Relaxed structures: Ba2WInO6

In Ba2WInO6, every Ba atom was replaced by Ca or Sr. Each began in the structure of Ba2WInO6, and the atoms and the lattice relaxed within its symmetry.

Ca2WInO6 (Fm-3m), unstable to distortion according to a learned potential, relaxed in PBEsol (VASP):
{"group": "Fm-3m", "cell": {"a": 8.05}, "sites": [["Ca", "8c", 0.25, 0.25, 0.25], ["In", "4a", 0, 0, 0], ["O", "24e", 0, 0, 0.2591], ["W", "4b", 0, 0, 0.5]]}

Sr2WInO6 (Fm-3m), unstable to distortion according to a learned potential, relaxed in r2SCAN (VASP):
{"group": "Fm-3m", "cell": {"a": 8.15}, "sites": [["In", "4a", 0, 0, 0], ["O", "24e", 0, 0, 0.2596], ["Sr", "8c", 0.25, 0.25, 0.25], ["W", "4b", 0, 0, 0.5]]}

Sr2WInO6 (Fm-3m), unstable to distortion according to a learned potential, relaxed in PBEsol (VASP):
{"group": "Fm-3m", "cell": {"a": 8.126}, "sites": [["In", "4a", 0, 0, 0], ["O", "24e", 0, 0, 0.2596], ["Sr", "8c", 0.25, 0.25, 0.25], ["W", "4b", 0, 0, 0.5]]}

Ca2WInO6 (Fm-3m), held on the lattice of Ba2WInO6, relaxed in r2SCAN (VASP):
{"group": "Fm-3m", "cell": {"a": 8.276}, "sites": [["Ca", "8c", 0.25, 0.25, 0.25], ["In", "4a", 0, 0, 0], ["O", "24e", 0, 0, 0.2608], ["W", "4b", 0, 0, 0.5]]}

Ca2WInO6 (Fm-3m), held on the lattice of Ba2WInO6, relaxed in PBEsol (VASP):
{"group": "Fm-3m", "cell": {"a": 8.235}, "sites": [["Ca", "8c", 0.25, 0.25, 0.25], ["In", "4a", 0, 0, 0], ["O", "24e", 0, 0, 0.2607], ["W", "4b", 0, 0, 0.5]]}
